Relaxed structures: Cs3K2AgSb2

Biaxial strain was applied to Cs3K2AgSb2 in the (10-10) plane. Positive strain is tensile. Indices refer to the conventional cell of the ordered crystal (R-3m). The atoms and the rest of the lattice relaxed, so that the only stress is the imposed one.

Cs3K2AgSb2 (R-3m), relaxed in HSE06 (VASP):
{"group": "R-3m", "cell": {"a": 6.3, "c": 29.734}, "sites": [["Ag", "3b", 0, 0, 0.5], ["Cs", "3a", 0, 0, 0], ["Cs", "6c", 0, 0, 0.1348], ["K", "6c", 0, 0, 0.285], ["Sb", "6c", 0, 0, 0.4091]]}

Cs3K2AgSb2 (R-3m), relaxed in PBEsol (VASP):
{"group": "R-3m", "cell": {"a": 6.181, "c": 29.147}, "sites": [["Ag", "3b", 0, 0, 0.5], ["Cs", "3a", 0, 0, 0], ["Cs", "6c", 0, 0, 0.136], ["K", "6c", 0, 0, 0.2845], ["Sb", "6c", 0, 0, 0.4084]]}

Cs3K2AgSb2 (R-3m), -1.2% biaxial strain in the (10-10) plane, relaxed in HSE06 (VASP):
{"group": "C2/m", "cell": {"a": 10.987, "b": 6.225, "c": 10.435, "beta": 110.22}, "sites": [["Ag", "2d", 0, 0.5, 0.5], ["Cs", "2a", 0, 0, 0], ["Cs", "4i", 0.1354, 0, 0.406], ["K", "4i", 0.2159, 0.5, 0.1448], ["Sb", "4i", 0.0909, 0.5, 0.7747]]}

Cs3K2AgSb2 (R-3m), -1.2% biaxial strain in the (10-10) plane, relaxed in PBEsol (VASP):
{"group": "C2/m", "cell": {"a": 10.779, "b": 6.107, "c": 10.227, "beta": 110.16}, "sites": [["Ag", "2d", 0, 0.5, 0.5], ["Cs", "2a", 0, 0, 0], ["Cs", "4i", 0.1364, 0, 0.4091], ["K", "4i", 0.2161, 0.5, 0.1469], ["Sb", "4i", 0.0918, 0.5, 0.7766]]}

Cs3K2AgSb2 (R-3m), -1.2% biaxial strain in the (10-10) plane, relaxed in r2SCAN (VASP):
{"group": "C2/m", "cell": {"a": 10.944, "b": 6.199, "c": 10.356, "beta": 110.2}, "sites": [["Ag", "2d", 0, 0.5, 0.5], ["Cs", "2a", 0, 0, 0], ["Cs", "4i", 0.1371, 0, 0.412], ["K", "4i", 0.215, 0.5, 0.1441], ["Sb", "4i", 0.0919, 0.5, 0.7755]]}

Cs3K2AgSb2 (R-3m), -2.4% biaxial strain in the (10-10) plane, relaxed in HSE06 (VASP):
{"group": "C2/m", "cell": {"a": 11.068, "b": 6.149, "c": 10.309, "beta": 110.23}, "sites": [["Ag", "2d", 0, 0.5, 0.5], ["Cs", "2a", 0, 0, 0], ["Cs", "4i", 0.1358, 0, 0.4075], ["K", "4i", 0.2167, 0.5, 0.1453], ["Sb", "4i", 0.0913, 0.5, 0.7765]]}

Cs3K2AgSb2 (R-3m), -2.4% biaxial strain in the (10-10) plane, relaxed in PBEsol (VASP):
{"group": "C2/m", "cell": {"a": 10.856, "b": 6.032, "c": 10.1, "beta": 110.13}, "sites": [["Ag", "2d", 0, 0.5, 0.5], ["Cs", "2a", 0, 0, 0], ["Cs", "4i", 0.1366, 0, 0.4103], ["K", "4i", 0.2166, 0.5, 0.1477], ["Sb", "4i", 0.0924, 0.5, 0.7786]]}

Cs3K2AgSb2 (R-3m), -2.4% biaxial strain in the (10-10) plane, relaxed in r2SCAN (VASP):
{"group": "C2/m", "cell": {"a": 11.025, "b": 6.123, "c": 10.227, "beta": 110.16}, "sites": [["Ag", "2d", 0, 0.5, 0.5], ["Cs", "2a", 0, 0, 0], ["Cs", "4i", 0.1372, 0, 0.413], ["K", "4i", 0.2154, 0.5, 0.145], ["Sb", "4i", 0.0927, 0.5, 0.7774]]}

Cs3K2AgSb2 (R-3m), -3.6% biaxial strain in the (10-10) plane, relaxed in HSE06 (VASP):
{"group": "C2/m", "cell": {"a": 11.158, "b": 6.074, "c": 10.179, "beta": 110.2}, "sites": [["Ag", "2d", 0, 0.5, 0.5], ["Cs", "2a", 0, 0, 0], ["Cs", "4i", 0.1359, 0, 0.4089], ["K", "4i", 0.2175, 0.5, 0.1462], ["Sb", "4i", 0.0919, 0.5, 0.7783]]}

Cs3K2AgSb2 (R-3m), -3.6% biaxial strain in the (10-10) plane, relaxed in PBEsol (VASP):
{"group": "C2/m", "cell": {"a": 10.943, "b": 5.958, "c": 9.973, "beta": 110.1}, "sites": [["Ag", "2d", 0, 0.5, 0.5], ["Cs", "2a", 0, 0, 0], ["Cs", "4i", 0.1366, 0, 0.4114], ["K", "4i", 0.2172, 0.5, 0.1491], ["Sb", "4i", 0.0931, 0.5, 0.7806]]}

Cs3K2AgSb2 (R-3m), -3.6% biaxial strain in the (10-10) plane, relaxed in r2SCAN (VASP):
{"group": "C2/m", "cell": {"a": 11.113, "b": 6.048, "c": 10.092, "beta": 110.04}, "sites": [["Ag", "2d", 0, 0.5, 0.5], ["Cs", "2a", 0, 0, 0], ["Cs", "4i", 0.1371, 0, 0.4142], ["K", "4i", 0.2155, 0.5, 0.1463], ["Sb", "4i", 0.0942, 0.5, 0.7792]]}

Cs3K2AgSb2 (R-3m), -3.6% biaxial strain in the (10-10) plane, other dimensions held, relaxed in HSE06 (VASP):
{"group": "C2/m", "cell": {"a": 10.913, "b": 6.074, "c": 10.224, "beta": 110.84}, "sites": [["Ag", "2d", 0, 0.5, 0.5], ["Cs", "2a", 0, 0, 0], ["Cs", "4i", 0.1367, 0, 0.4082], ["K", "4i", 0.2175, 0.5, 0.1468], ["Sb", "4i", 0.0907, 0.5, 0.7784]]}

Cs3K2AgSb2 (R-3m), -3.6% biaxial strain in the (10-10) plane, other dimensions held, relaxed in PBEsol (VASP):
{"group": "C2/m", "cell": {"a": 10.705, "b": 5.958, "c": 10.024, "beta": 110.85}, "sites": [["Ag", "2d", 0, 0.5, 0.5], ["Cs", "2a", 0, 0, 0], ["Cs", "4i", 0.1374, 0, 0.4109], ["K", "4i", 0.2177, 0.5, 0.1497], ["Sb", "4i", 0.0918, 0.5, 0.7807]]}

Cs3K2AgSb2 (R-3m), -3.6% biaxial strain in the (10-10) plane, other dimensions held, relaxed in r2SCAN (VASP):
{"group": "C2/m", "cell": {"a": 10.867, "b": 6.048, "c": 10.152, "beta": 110.9}, "sites": [["Ag", "2d", 0, 0.5, 0.5], ["Cs", "2a", 0, 0, 0], ["Cs", "4i", 0.1381, 0, 0.4137], ["K", "4i", 0.2164, 0.5, 0.1469], ["Sb", "4i", 0.0921, 0.5, 0.7793]]}
